Relaxed structures: PdTaNbS6

A uniaxial stress strained PdTaNbS6 along [010]. Positive strain is tensile. Indices refer to the conventional cell of the ordered crystal (Cm). The atoms and the rest of the lattice relaxed, so that the only stress is the imposed one.

PdTaNbS6 (Cm), +0.75% uniaxial strain along [010], relaxed in PBE+D3(BJ) (VASP):
{"group": "Cm", "cell": {"a": 11.54, "b": 3.264, "c": 9.809, "beta": 114.8}, "sites": [["Nb", "2a", 0.3157, 0, 0.7089], ["Pd", "2a", 0.4994, 0.5, 0.9992], ["S", "2a", 0.0086, 0, 0.2427], ["S", "2a", 0.1572, 0.5, 0.5406], ["S", "2a", 0.2217, 0, 0.1247], ["S", "2a", 0.2776, 0.5, 0.8751], ["S", "2a", 0.3434, 0, 0.4593], ["S", "2a", 0.4918, 0.5, 0.7573], ["Ta", "2a", 0.1846, 0.5, 0.2921]]}

PdTaNbS6 (Cm), +1.5% uniaxial strain along [010], relaxed in PBE+D3(BJ) (VASP):
{"group": "Cm", "cell": {"a": 11.514, "b": 3.288, "c": 9.796, "beta": 114.75}, "sites": [["Nb", "2a", 0.1845, 0.5, 0.2911], ["Pd", "2a", 0.0006, 0, 0.0008], ["S", "2a", 0.0085, 0, 0.2431], ["S", "2a", 0.1569, 0.5, 0.541], ["S", "2a", 0.2227, 0, 0.1251], ["S", "2a", 0.278, 0.5, 0.8751], ["S", "2a", 0.3424, 0, 0.4591], ["S", "2a", 0.4911, 0.5, 0.757], ["Ta", "2a", 0.3152, 0, 0.7079]]}

PdTaNbS6 (Cm), +2.25% uniaxial strain along [010], relaxed in PBE+D3(BJ) (VASP):
{"group": "Cm", "cell": {"a": 11.491, "b": 3.313, "c": 9.785, "beta": 114.72}, "sites": [["Nb", "2a", 0.1847, 0.5, 0.2911], ["Pd", "2a", 0.0006, 0, 0.0008], ["S", "2a", 0.0088, 0, 0.2434], ["S", "2a", 0.1572, 0.5, 0.5412], ["S", "2a", 0.223, 0, 0.1254], ["S", "2a", 0.2778, 0.5, 0.8748], ["S", "2a", 0.3421, 0, 0.4588], ["S", "2a", 0.4908, 0.5, 0.7566], ["Ta", "2a", 0.315, 0, 0.7078]]}

PdTaNbS6 (Cm), +2.25% uniaxial strain along [010], other dimensions held, relaxed in PBE+D3(BJ) (VASP):
{"group": "Cm", "cell": {"a": 11.563, "b": 3.313, "c": 9.819, "beta": 114.81}, "sites": [["Nb", "2a", 0.1844, 0.5, 0.2912], ["Pd", "2a", 0.0006, 0, 0.0008], ["S", "2a", 0.0093, 0, 0.2431], ["S", "2a", 0.158, 0.5, 0.5414], ["S", "2a", 0.222, 0, 0.1257], ["S", "2a", 0.2787, 0.5, 0.8745], ["S", "2a", 0.3413, 0, 0.4587], ["S", "2a", 0.4903, 0.5, 0.7569], ["Ta", "2a", 0.3153, 0, 0.7077]]}
